Relaxed structures: SrTiO3

In SrTiO3, every Sr atom was replaced by Ca, Ba or Pb. Each began in the structure of SrTiO3, and the atoms and the lattice relaxed within its symmetry.

CaTiO3 (I4/mcm), held on the lattice of SrTiO3, relaxed in PBEsol (VASP):
{"group": "I4/mcm", "cell": {"a": 5.496, "c": 7.816}, "sites": [["Ca", "4b", 0, 0.5, 0.25], ["O", "4a", 0, 0, 0.25], ["O", "8h", 0.1958, 0.3042, 0], ["Ti", "4c", 0, 0, 0]]}
